Relaxed structures: WMoSe3Te

In WMoSe3Te, one Se atom in 12 (site 2 of 3) was replaced by P, S or As. All runs used one cell of 24 atoms, in which the atoms and the lattice relaxed.

WMoSe3Te (Pmm2), relaxed in r2SCAN+D3(BJ):
{"group": "Pmm2", "cell": {"a": 3.359, "b": 13.392, "c": 5.81}, "sites": [["Mo", "1a", 0, 0, 0.6662], ["Mo", "1c", 0.5, 0, 0.1654], ["Se", "2g", 0, 0.1221, 0.333], ["Se", "2g", 0, 0.3754, 0.6691], ["Se", "2h", 0.5, 0.1225, 0.8317], ["Te", "2h", 0.5, 0.3625, 0.1661], ["W", "1b", 0, 0.5, 0.344], ["W", "1d", 0.5, 0.5, 0.8246]]}

WMoSe3Te (Pmm2), relaxed in rVV10:
{"group": "Pmm2", "cell": {"a": 3.417, "b": 13.5, "c": 5.908}, "sites": [["Mo", "1a", 0, 0, 0.6664], ["Mo", "1c", 0.5, 0, 0.1655], ["Se", "2g", 0, 0.1233, 0.3332], ["Se", "2g", 0, 0.374, 0.6689], ["Se", "2h", 0.5, 0.1238, 0.8318], ["Te", "2h", 0.5, 0.3611, 0.166], ["W", "1b", 0, 0.5, 0.344], ["W", "1d", 0.5, 0.5, 0.8242]]}

P substituting for Se (site 2 of 3) in WMoSe3Te (Pmm2), 1 in 12, relaxed in r2SCAN+D3(BJ):
24
Lattice="-3.3667 0.0253 -5.8231 3.3667 0.0253 -5.8231 0 -13.1327 0.0583" pbc="T T T"
Se 0.014 -1.527 -9.695
Se -0.005 -11.415 -9.617
W -0.006 -6.566 -9.635
Mo 0.024 -13.04 -7.671
Se 0.005 -8.236 -7.75
Se -0.003 -4.904 -7.739
W -1.683 -6.579 -6.845
W 1.683 -6.571 -6.842
Se 1.683 -1.586 -6.785
Se -1.683 -1.543 -6.774
P 1.683 -11.587 -6.704
Se -1.683 -11.423 -6.722
Te -1.683 -8.41 -4.855
Te 1.683 -8.425 -4.874
Mo 1.683 -13.06 -4.799
Mo -1.683 -13.046 -4.78
Te -1.683 -4.75 -4.842
Te 1.683 -4.742 -4.842
Se -0.014 -1.552 -3.872
Se 0.005 -11.441 -3.794
W 0.006 -6.592 -3.812
Se -0.005 -8.261 -1.927
Se 0.003 -4.929 -1.916
Mo -0.024 -13.066 -1.848

P substituting for Se (site 2 of 3) in WMoSe3Te (Pmm2), 1 in 12, relaxed in rVV10:
24
Lattice="-3.4234 0.0293 -5.9187 3.4234 0.0293 -5.9187 0 -13.2924 0.0674" pbc="T T T"
Se 0.014 -1.557 -9.852
Se -0.005 -11.545 -9.764
W -0.007 -6.632 -9.79
Se 0.005 -8.335 -7.876
Se -0.003 -4.936 -7.862
Mo 0.026 -13.201 -7.785
W -1.712 -6.646 -6.956
W 1.712 -6.638 -6.952
Se -1.712 -1.577 -6.887
Se 1.712 -1.624 -6.897
P 1.712 -11.733 -6.803
Se -1.712 -11.554 -6.822
Te 1.712 -8.529 -4.952
Mo 1.712 -13.222 -4.871
Te -1.712 -8.512 -4.932
Te -1.712 -4.784 -4.917
Te 1.712 -4.776 -4.917
Mo -1.712 -13.209 -4.849
W 0.007 -6.661 -3.872
Se -0.014 -1.586 -3.934
Se 0.005 -11.574 -3.846
Se -0.005 -8.365 -1.957
Mo -0.026 -13.23 -1.867
Se 0.003 -4.966 -1.944

S substituting for Se (site 2 of 3) in WMoSe3Te (Pmm2), 1 in 12, relaxed in r2SCAN+D3(BJ):
24
Lattice="-3.3507 0.0146 -5.7949 3.3507 0.0146 -5.7949 0 -13.3637 0.033" pbc="T T T"
Se -0.001 -1.588 -9.651
Se 0 -11.683 -9.61
W -0.002 -6.663 -9.593
Mo 0.021 -13.326 -7.673
Se 0.001 -8.338 -7.712
Se -0.001 -4.995 -7.705
W -1.675 -6.669 -6.806
W 1.675 -6.667 -6.806
Se -1.675 -1.601 -6.765
Se 1.675 -1.641 -6.762
S 1.675 -11.843 -6.718
Se -1.675 -11.686 -6.724
Mo -1.675 -13.331 -4.792
Mo 1.675 -13.334 -4.813
Te -1.675 -8.517 -4.831
Te 1.675 -8.523 -4.838
Te -1.675 -4.829 -4.822
Te 1.675 -4.827 -4.823
Se 0.001 -1.603 -3.856
Se 0 -11.697 -3.815
W 0.002 -6.677 -3.798
Mo -0.021 -13.341 -1.878
Se -0.001 -8.352 -1.917
Se 0.001 -5.01 -1.91

S substituting for Se (site 2 of 3) in WMoSe3Te (Pmm2), 1 in 12, relaxed in rVV10:
24
Lattice="-3.4073 0.0176 -5.8907 3.4073 0.0176 -5.8907 0 -13.479 0.0403" pbc="T T T"
Se 0 -11.761 -9.758
W -0.003 -6.716 -9.751
Se -0.002 -1.612 -9.808
Mo 0.023 -13.436 -7.789
Se 0.001 -8.425 -7.839
Se -0.001 -5.016 -7.831
W -1.704 -6.723 -6.919
W 1.704 -6.721 -6.919
Se 1.704 -1.671 -6.872
Se -1.704 -1.627 -6.876
S 1.704 -11.934 -6.819
Se -1.704 -11.765 -6.826
Mo -1.704 -13.443 -4.862
Mo 1.704 -13.445 -4.885
Te -1.704 -8.606 -4.91
Te 1.704 -8.613 -4.918
Te -1.704 -4.851 -4.9
Te 1.704 -4.849 -4.901
Se 0 -11.779 -3.867
W 0.003 -6.733 -3.86
Se 0.002 -1.629 -3.917
Mo -0.023 -13.453 -1.898
Se -0.001 -8.443 -1.948
Se 0.001 -5.034 -1.94

As substituting for Se (site 2 of 3) in WMoSe3Te (Pmm2), 1 in 12, relaxed in r2SCAN+D3(BJ):
24
Lattice="-3.3731 0.0121 -5.8346 3.3731 0.0121 -5.8346 0 -13.1329 0.0275" pbc="T T T"
Se -0.004 -11.456 -9.683
W -0.003 -6.587 -9.658
Se 0.013 -1.567 -9.721
Se 0.005 -8.251 -7.767
Se -0.001 -4.922 -7.762
Mo 0.002 -13.075 -7.74
W -1.687 -6.594 -6.865
W 1.687 -6.589 -6.861
Se -1.687 -11.456 -6.776
As 1.687 -11.466 -6.765
Se -1.687 -1.577 -6.794
Se 1.687 -1.577 -6.806
Te -1.687 -8.419 -4.868
Te 1.687 -8.428 -4.88
Te -1.687 -4.763 -4.862
Te 1.687 -4.756 -4.861
Mo -1.687 -13.072 -4.829
Mo 1.687 -13.086 -4.829
Se -0.013 -1.579 -3.887
Se 0.004 -11.469 -3.848
W 0.003 -6.599 -3.823
Mo -0.002 -13.087 -1.905
Se -0.005 -8.263 -1.932
Se 0.001 -4.934 -1.927

As substituting for Se (site 2 of 3) in WMoSe3Te (Pmm2), 1 in 12, relaxed in rVV10:
24
Lattice="-3.4305 0.0118 -5.9314 3.4305 0.0118 -5.9314 0 -13.2943 0.0268" pbc="T T T"
Se 0.013 -1.607 -9.883
Se -0.004 -11.597 -9.846
W -0.003 -6.66 -9.816
Mo 0.002 -13.245 -7.87
Se 0.005 -8.357 -7.895
Se -0.001 -4.961 -7.89
W -1.715 -6.667 -6.98
W 1.715 -6.661 -6.975
Se -1.715 -11.595 -6.891
As 1.715 -11.604 -6.88
Se -1.715 -1.618 -6.909
Se 1.715 -1.616 -6.921
Te 1.715 -8.533 -4.959
Mo 1.715 -13.256 -4.912
Mo -1.715 -13.242 -4.912
Te -1.715 -8.525 -4.947
Te -1.715 -4.802 -4.941
Te 1.715 -4.795 -4.94
Se -0.013 -1.618 -3.952
Se 0.004 -11.609 -3.914
W 0.003 -6.672 -3.885
Se -0.005 -8.369 -1.963
Se 0.001 -4.973 -1.959
Mo -0.002 -13.256 -1.939
